Relaxed structures from a DFT study of Na on Ge's site in GeSi (F-43m)

They can include metastable forms and reference structures, such as a clean host or a free molecule. Learned potentials proposed many of the starting structures, and made any amorphous part.

A periodic cell (Ge26NaSi27, charge -1, atomic moments summing to 0.9 μB), relaxed in HSE06:
54
Lattice="-8.3202 0 8.3202 0 8.3202 8.3202 -8.3202 8.3202 0" pbc="T T T"
Ge -5.535 2.811 2.741
Ge -2.795 0.096 2.773
Ge -8.265 5.497 2.826
Si -4.155 4.219 4.129
Si -6.915 7.014 4.115
Si -9.662 9.766 4.131
Ge -5.526 0.056 5.512
Ge -2.763 2.814 5.507
Ge -5.545 5.599 5.517
Ge -8.325 8.34 5.53
Ge -8.327 2.722 5.607
Si -6.915 4.188 6.897
Si -9.707 6.952 6.916
Si -4.14 7.013 6.885
Si -6.916 9.739 6.896
Si -12.47 9.759 6.912
Si -9.67 12.507 6.893
Ge -2.837 5.506 8.235
Ge -5.612 2.732 8.309
Ge -13.831 5.565 8.277
Ge -8.312 5.556 8.295
Ge -11.095 8.345 8.291
Ge -5.547 8.339 8.302
Ge -8.317 11.099 8.293
Na -8.701 15.809 8.719
Si -15.433 9.617 9.493
Si -4.153 9.767 9.641
Si -9.718 4.194 9.693
Si -12.504 6.996 9.692
Si -6.931 6.953 9.686
Si -9.708 9.728 9.69
Si -12.518 12.437 9.666
Si -6.922 12.507 9.651
Si -10.382 14.595 10.357
Ge -8.276 2.77 11.004
Ge -13.925 8.449 10.999
Ge -11.09 5.611 11.069
Ge -5.529 5.558 11.059
Ge -8.306 8.345 11.076
Ge -11.096 11.1 11.089
Si -15.251 12.484 12.418
Si -9.715 7.001 12.482
Si -12.474 9.691 12.463
Si -6.93 9.756 12.458
Si -9.673 12.428 12.518
Si -12.472 15.283 12.46
Ge -8.298 5.572 13.808
Ge -13.845 11.122 13.828
Ge -11.077 13.872 13.838
Ge -11.011 8.452 13.915
Si -15.16 15.236 15.142
Si -12.434 12.476 15.239
Si -9.491 9.598 15.432
Ge -11.016 11.078 16.57

A periodic cell (Ge26NaSi27, charge -1), relaxed in DD-RSH-CAM:
54
Lattice="-8.3202 0 8.3202 0 8.3202 8.3202 -8.3202 8.3202 0" pbc="T T T"
Ge -2.738 0.321 2.715
Ge -5.575 2.894 2.734
Ge -8.358 5.525 2.894
Si -4.156 4.251 4.137
Si -6.932 7.018 4.129
Si -9.647 9.859 4.183
Ge -5.348 0.014 5.342
Ge -5.557 5.609 5.533
Ge -8.335 8.359 5.536
Ge -2.749 2.902 5.558
Ge -11.036 5.483 5.57
Si -6.912 4.165 6.899
Si -9.698 6.951 6.923
Si -4.149 7.013 6.91
Si -12.435 9.736 6.87
Si -6.935 9.76 6.916
Si -9.676 12.594 6.971
Ge -11.007 2.779 8.244
Ge -5.658 2.624 8.262
Ge -8.307 5.544 8.295
Ge -2.929 5.504 8.343
Ge -13.857 5.612 8.283
Ge -11.085 8.344 8.297
Ge -5.555 8.355 8.311
Ge -8.328 11.13 8.316
Na -8.699 15.546 8.56
Si -15.527 9.514 9.447
Si -4.205 9.856 9.623
Si -12.598 12.321 9.643
Si -9.716 4.202 9.703
Si -6.933 6.95 9.685
Si -12.507 7.013 9.705
Si -9.71 9.737 9.702
Si -6.985 12.594 9.665
Si -10.478 14.749 10.461
Ge -8.26 2.773 10.99
Ge -5.579 5.479 11.022
Ge -13.956 8.457 11
Ge -11.085 5.632 11.076
Ge -8.303 8.343 11.077
Ge -11.114 11.086 11.109
Si -12.21 15.04 12.194
Si -6.882 9.734 12.432
Si -9.712 7.015 12.499
Si -12.484 9.669 12.474
Si -15.276 12.48 12.456
Si -9.65 12.345 12.572
Ge -13.852 11.115 13.837
Ge -8.285 5.617 13.851
Ge -11.013 8.456 13.944
Ge -8.282 10.969 13.949
Si -15.016 15.326 15.022
Si -12.475 12.482 15.262
Si -9.47 9.553 15.49

A periodic cell (Ge26NaSi27, charge -2, atomic moments summing to 0.5 μB), relaxed in DD-RSH-CAM:
54
Lattice="-8.3202 0 8.3202 0 8.3202 8.3202 -8.3202 8.3202 0" pbc="T T T"
Ge -2.728 0.192 2.717
Ge -5.55 2.838 2.734
Ge -8.311 5.503 2.832
Si -4.156 4.231 4.13
Si -6.923 7.005 4.102
Si -9.652 9.819 4.14
Ge -2.758 2.841 5.526
Ge -11.056 5.522 5.533
Ge -5.55 5.605 5.524
Ge -8.323 8.35 5.517
Si -6.915 4.173 6.897
Si -9.7 6.956 6.912
Si -4.125 7 6.899
Si -12.475 9.734 6.878
Si -6.921 9.746 6.904
Si -9.672 12.548 6.905
Ge -5.626 2.676 8.292
Ge -8.31 5.55 8.294
Ge -2.85 5.494 8.286
Ge -11.096 8.344 8.288
Ge -5.535 8.344 8.303
Ge -8.316 11.122 8.296
Na -8.791 15.748 8.772
Si -15.482 9.571 9.469
Si -4.158 9.809 9.634
Si -12.549 12.387 9.636
Si -9.713 4.187 9.694
Si -12.515 7.003 9.692
Si -6.924 6.95 9.685
Si -9.701 9.729 9.687
Si -6.932 12.552 9.654
Si -10.521 14.556 10.498
Ge -8.244 2.779 11.006
Ge -5.533 5.522 11.042
Ge -13.941 8.465 10.994
Ge -11.087 5.619 11.065
Ge -8.299 8.341 11.079
Ge -11.095 11.098 11.087
Si -12.319 15.191 12.309
Si -15.262 12.506 12.439
Si -9.712 7.002 12.492
Si -12.472 9.686 12.46
Si -6.893 9.733 12.46
Si -9.651 12.395 12.538
Ge -8.275 5.606 13.843
Ge -13.845 11.125 13.829
Ge -13.768 16.619 13.757
Ge -11.009 8.463 13.926
Ge -8.309 11.003 13.926
Si -15.184 15.358 15.162
Si -12.457 12.499 15.252
Si -9.475 9.572 15.458
Ge -11.016 11.09 16.547
Ge -13.865 13.925 16.576

A periodic cell (Ge26NaSi27, charge -3), relaxed in DD-RSH-CAM:
54
Lattice="-8.3202 0 8.3202 0 8.3202 8.3202 -8.3202 8.3202 0" pbc="T T T"
Ge -5.516 2.82 2.728
Ge -2.772 0.071 2.783
Ge -8.255 5.505 2.783
Si -4.13 4.231 4.122
Si -6.901 7.008 4.081
Si -9.656 9.787 4.112
Ge -2.742 2.819 5.513
Ge -5.519 5.622 5.515
Ge -8.306 8.349 5.508
Ge -8.309 2.733 5.585
Si -6.888 4.196 6.889
Si -9.694 6.958 6.904
Si -4.082 7.004 6.896
Si -6.89 9.744 6.891
Si -12.481 9.753 6.888
Si -9.635 12.536 6.865
Ge -5.58 2.74 8.316
Ge -2.769 5.508 8.251
Ge -8.291 5.564 8.294
Ge -5.505 8.345 8.303
Ge -11.088 8.353 8.282
Ge -8.293 11.117 8.288
Na -8.93 15.899 8.99
Si -15.469 9.613 9.414
Si -6.878 12.541 9.632
Si -9.701 4.195 9.693
Si -12.518 6.994 9.667
Si -6.898 6.956 9.696
Si -9.685 9.727 9.685
Si -4.106 9.777 9.656
Si -12.478 12.452 9.658
Si -10.532 14.41 10.533
Ge -8.233 2.778 11
Ge -13.932 8.473 10.964
Ge -11.071 5.638 11.055
Ge -8.282 8.35 11.086
Ge -11.083 11.083 11.09
Ge -13.819 13.868 11.073
Si -15.251 12.51 12.43
Si -9.68 6.989 12.503
Si -12.455 9.665 12.462
Si -6.886 9.756 12.472
Si -9.656 12.447 12.495
Si -12.471 15.3 12.482
Ge -13.813 11.133 13.817
Ge -11.071 13.863 13.837
Ge -10.959 8.47 13.932
Ge -16.528 13.939 13.858
Ge -13.9 16.627 13.897
Si -12.43 12.504 15.263
Si -15.395 15.466 15.365
Si -9.383 9.582 15.474
Ge -10.986 11.078 16.545
Ge -13.88 13.947 16.515

A periodic cell (Ge26NaSi27, charge -1, atomic moments summing to 0.9 μB), relaxed in DD-RSH-CAM:
54
Lattice="-8.3202 0 8.3202 0 8.3202 8.3202 -8.3202 8.3202 0" pbc="T T T"
Ge -5.535 2.811 2.742
Ge -2.796 0.095 2.774
Ge -8.266 5.496 2.825
Si -4.155 4.219 4.129
Si -6.916 7.013 4.115
Si -9.664 9.765 4.132
Ge -5.526 0.054 5.511
Ge -2.763 2.814 5.508
Ge -5.545 5.598 5.517
Ge -8.325 8.34 5.53
Ge -8.325 2.724 5.604
Si -6.916 4.189 6.897
Si -9.707 6.952 6.916
Si -4.141 7.011 6.887
Si -6.917 9.739 6.897
Si -12.47 9.757 6.911
Si -9.671 12.508 6.893
Ge -2.836 5.505 8.236
Ge -5.608 2.734 8.306
Ge -13.83 5.563 8.277
Ge -8.313 5.556 8.296
Ge -11.095 8.345 8.291
Ge -5.547 8.339 8.302
Ge -8.317 11.099 8.293
Na -8.696 15.814 8.715
Si -15.429 9.627 9.498
Si -4.154 9.766 9.642
Si -9.718 4.196 9.692
Si -12.504 6.996 9.691
Si -6.931 6.953 9.687
Si -9.708 9.729 9.69
Si -12.517 12.438 9.668
Si -6.921 12.508 9.651
Si -10.378 14.599 10.354
Ge -8.28 2.772 11.007
Ge -13.925 8.446 11
Ge -11.09 5.611 11.07
Ge -5.531 5.557 11.059
Ge -8.306 8.345 11.075
Ge -11.096 11.098 11.089
Si -15.251 12.483 12.418
Si -9.714 7 12.481
Si -12.475 9.69 12.463
Si -6.93 9.755 12.457
Si -9.674 12.428 12.518
Si -12.472 15.28 12.46
Ge -8.298 5.569 13.806
Ge -13.845 11.121 13.828
Ge -11.077 13.87 13.84
Ge -11.012 8.449 13.915
Si -15.156 15.23 15.137
Si -12.434 12.476 15.24
Si -9.494 9.606 15.428
Ge -11.019 11.079 16.573

A periodic cell (Ge26NaSi27, charge -2, atomic moments summing to 0.5 μB), relaxed in r2SCAN:
54
Lattice="-8.3202 0 8.3202 0 8.3202 8.3202 -8.3202 8.3202 0" pbc="T T T"
Ge -2.728 0.192 2.717
Ge -5.55 2.838 2.734
Ge -8.311 5.503 2.832
Si -4.156 4.231 4.13
Si -6.923 7.005 4.102
Si -9.652 9.819 4.14
Ge -2.758 2.841 5.526
Ge -11.056 5.522 5.533
Ge -5.55 5.605 5.524
Ge -8.323 8.35 5.517
Si -6.915 4.173 6.897
Si -9.7 6.956 6.912
Si -4.125 7 6.899
Si -12.475 9.734 6.878
Si -6.921 9.746 6.904
Si -9.672 12.548 6.905
Ge -5.626 2.676 8.292
Ge -8.31 5.55 8.294
Ge -2.85 5.494 8.286
Ge -11.096 8.344 8.288
Ge -5.535 8.344 8.303
Ge -8.316 11.122 8.296
Na -8.791 15.748 8.772
Si -15.482 9.571 9.469
Si -4.158 9.809 9.634
Si -12.549 12.387 9.636
Si -9.713 4.187 9.694
Si -12.515 7.003 9.692
Si -6.924 6.95 9.685
Si -9.701 9.729 9.687
Si -6.932 12.552 9.654
Si -10.521 14.556 10.498
Ge -8.244 2.779 11.006
Ge -5.533 5.522 11.042
Ge -13.941 8.465 10.994
Ge -11.087 5.619 11.065
Ge -8.299 8.341 11.079
Ge -11.095 11.098 11.087
Si -12.319 15.191 12.309
Si -15.262 12.506 12.439
Si -9.712 7.002 12.492
Si -12.472 9.686 12.46
Si -6.893 9.733 12.46
Si -9.651 12.395 12.538
Ge -8.275 5.606 13.843
Ge -13.845 11.125 13.829
Ge -13.768 16.619 13.757
Ge -11.009 8.463 13.926
Ge -8.309 11.003 13.926
Si -15.184 15.358 15.162
Si -12.457 12.499 15.252
Si -9.475 9.572 15.458
Ge -11.016 11.09 16.547
Ge -13.865 13.925 16.576
